Computed properties of TiMnGaC (P-6m2)

The starting structure is a calculated one, made by putting other elements into a structure from the Materials Project or the Crystallography Open Database and relaxing it with the learned potential PET-OMat.

Method
Structure relaxed by PBEsol in the program VASP. Relaxed separately: the machine-learned potential MACE-MPA-0.

Computing times, on virtual CPUs of a shared Intel Xeon server
Method | k-points | One run
PBEsol (VASP) | 15×15×3 | not given
r2SCAN (GPAW) | 15×15×3 | 3.8 min on 8 CPUs
TM (VASP) | 15×15×3 | not given
MACE-MPA-0 | n/a | under 1 s on 1 CPU
PBEsol+DMFT (w2dynamics) | 18×18×4 | not given
One run is the wall time to compute the 8-atom cell from scratch, at fixed geometry with those k-points, plus any analysis of its bands, orbitals and charges, which differs between methods. DMFT's k-points and times are for primitive cells, which can have fewer atoms, and one run covers its bands and all the iterations of its loop.

The formation energy's elemental references include diamond-cubic C and antiferromagnetic fcc Mn. The anisotropy is the energy with the spins across an axis, as a mean over such directions, less that with them along it. Here that axis is the crystal's main axis of symmetry. It is the spin-orbit part alone, with no dipolar or shape energy, for a perfectly ordered crystal at 0 K, from the magnetic force theorem on a finer k-mesh than the one listed (in the first method, 25×25×5). In tests on 17 metals, PBEsol gave the measured sign for 16, but came within a factor of two for only 10. Bulk TiMnGaC was computed with parallel spins. At its relaxed geometry under PBEsol, one antiparallel start ends about 75 meV per magnetic atom higher, and no other order was tried.

Structure
The crystal is hexagonal (P-6m2). Its primitive cell in fractional coordinates:
a, b, c = 2.948, 2.948, 12.57 Å; α, β, γ = 90°, 90°, 120°
C 0.6667 0.3333 0.2303
C 0.6667 0.3333 0.7697
Ti 0 0 0.3263
Ti 0 0 0.6737
Mn 0.3333 0.6667 0.1582
Mn 0.3333 0.6667 0.8418
Ga 0 0 0
Ga 0.3333 0.6667 0.5

Properties
Property | Method and value
Formation energy (eV/atom) | PBEsol gives −0.515, MACE-MPA-0 gives −0.473
Spin moment per atom (μB) | PBEsol gives 0.23
Volume per atom (Å³) | PBEsol gives 11.83, MACE-MPA-0 gives 12.20
Magnetocrystalline anisotropy (positive for an easy axis), in meV/atom | PBEsol gives −0.034

It has no band gap in PBEsol, and the states at the Fermi level are mainly Mn d and Ti d. r2SCAN in the program GPAW disagrees on the spin moment per atom, giving 0.40 μB. Dynamical mean-field theory (PBEsol+DMFT in w2dynamics; U = 6 eV and J = 0.76 eV on Mn d; U = 3.7 eV and J = 0.57 eV on Ti d) describes the paramagnet at 600 K. Such results depend on U and J. The paramagnet is a metal whose quasiparticles are damped, so its mass enhancement is rough. It has a mass enhancement of 1.8 and unscreened d moments of up to 0.8 μB.

Stability
At 0 K, MACE-MPA-0 finds no imaginary vibration in a supercell of 32 atoms.